Trigonal BiSb3Si4O14 from first principles

BiSb3Si4O14 was derived from Bi2Sn2O7 (Fd-3m) by replacing 75% of the Bi by Sb in an ordered pattern, then replacing Sn by Si.

PBE: plane-wave DFT (VASP), gave the structure
HSE06@PBE: hybrid DFT (GPAW), at the PBE geometry
MACE-MPA-0+D3(BJ): machine-learned potential, relaxed for itself

Computing times, on virtual CPUs of a shared server
Method | k-points | One run
PBE (VASP) | 3×3×3 | not given
mBJ (VASP) | 3×3×3 | not given
HSE06@PBE (GPAW) | 2×2×2 | 4.3 min on 4 CPUs
MACE-MPA-0+D3(BJ) | n/a | under 1 s on 1 CPU
One run is the wall time to compute the 22-atom cell from scratch, at fixed geometry with those k-points, plus any analysis of its bands, orbitals and charges, which differs between methods.

A machine-learned potential finds that this structure, once disturbed, distorts and gains at least 66 meV per atom. Spin-orbit coupling is left out of the properties listed below, though the crystal holds Bi.

data_BiSb3Si4O14
_symmetry_space_group_name_H-M 'R-3m'
_symmetry_Int_Tables_number 166
_cell_length_a 6.976
_cell_length_b 6.976
_cell_length_c 17.012
_cell_angle_alpha 90
_cell_angle_beta 90
_cell_angle_gamma 120
loop_
_atom_site_label
_atom_site_fract_x
_atom_site_fract_y
_atom_site_fract_z
O1 0 0 0.1298
O2 0.0792 0.5396 0.1051
O3 0.4126 0.2063 0.0224
Si1 0 0 0.5
Si2 0 0.5 0
Bi1 0 0 0
Sb1 0 0.5 0.5

At 0 K, MACE-MPA-0+D3(BJ) finds it unstable, with imaginary vibration at the zone centre (down to 195i cm⁻¹).

Property | Method and value
Band gap (eV) | PBE gives 1.96, HSE06@PBE gives 2.94
Formation energy (eV/atom) | PBE gives −1.817, MACE-MPA-0+D3(BJ) gives −2.085
Volume per atom (Å³) | PBE gives 10.86, MACE-MPA-0+D3(BJ) gives 10.74
Bulk modulus (GPa) | MACE-MPA-0+D3(BJ) gives 232
Harmonic-mean electron mass (m_e) | PBE gives 0.389

In PBE the gap is indirect; the valence edge is mainly O p and Sb s; the conduction edge is mainly Sb p and O s.